Monoclinic Ca2WS5 from first principles

Ca2WS5 was built from Ca2WO5 (C2) by replacing O by S.

Our DFT code relaxed the cell in r2SCAN, with our DFT code's soft PAW datasets, plane waves to 500 eV, Gaussian smearing of 0.02 eV. That geometry also served for the hybrid HSE06 (VASP) and TASK (VASP). A copy was also relaxed with PBEsol (our DFT code).

Computing times, on virtual CPUs of a shared AMD EPYC server
Method | k-points | One run
r2SCAN (our DFT code) | 5×5×4 | 60 s on 1 CPU
PBEsol (our DFT code) | 5×5×4 | 40 s on 1 CPU
r2SCAN (our DFT code, second run) | 5×5×4 | 31 s on 1 CPU
TASK (VASP) | 5×5×4 | not given
HSE06 (VASP) | 3×3×2 | not given
One run is the wall time to compute the 8-atom cell from scratch, at fixed geometry with those k-points, plus any analysis of its bands, orbitals and charges, which differs between methods.

A machine-learned potential finds that this structure, once disturbed, distorts and gains at least 22 meV per atom. Spin-orbit coupling is left out of the properties listed below, though the crystal holds W. The formation energy's elemental references include the S8 molecule. TASK is a meta-GGA for band gaps, whose exchange depends strongly on the kinetic energy density, with LDA correlation.

The crystal is monoclinic (C2). Its primitive cell in extended XYZ format, in Å:
8
Lattice="5.9973 -2.816 -0.2687 5.9973 2.816 -0.2687 -4.3164 0 6.4702" pbc="T T T"
S 5.997 -0.149 -0.269
S -0.768 -0.2 2.076
S 8.446 -0.2 3.857
S 2.168 0.056 0.866
S 5.51 0.056 5.067
Ca -0.856 0.054 4.845
Ca 8.534 0.054 1.087
W 5.997 -2.324 -0.269

Ca has 6 S at 2.74 to 2.88 Å; W has 5 S at 2.18 to 2.37 Å.

Property | Method and value
Band gap (eV) | r2SCAN gives 1.04, HSE06 gives 1.65, PBEsol gives 0.81, TASK gives 1.38
Formation energy (eV/atom) | r2SCAN gives −1.359, PBEsol gives −1.170
Volume per atom (Å³) | r2SCAN gives 26.50, PBEsol gives 25.49
Bulk modulus (GPa) | PBEsol gives 30
Harmonic-mean electron mass (m_e) | r2SCAN gives 1.771, PBEsol gives 1.534, TASK gives 1.909
Harmonic-mean hole mass (m_e) | r2SCAN gives 1.26, PBEsol gives 1.26, TASK gives 1.34

In r2SCAN the gap is indirect; the valence edge is mainly S p; the conduction edge is mainly W d.

At 0 K, r2SCAN finds no imaginary vibration at the zone centre.